Relaxed structures: MgHgAsBr

In MgHgAsBr, every Mg atom was replaced by Co, Ni or Zn. Each began in the structure of MgHgAsBr, and the atoms and the lattice relaxed within its symmetry.

MgHgAsBr (P3m1), unstable to distortion according to a learned potential, relaxed in PBE (Quantum ESPRESSO):
{"group": "P3m1", "cell": {"a": 4.507, "c": 7.23}, "sites": [["As", "1c", "2/3", "1/3", 0.4027], ["Br", "1a", 0, 0, 0.8292], ["Hg", "1c", "2/3", "1/3", 0.0558], ["Mg", "1a", 0, 0, 0.4523]]}
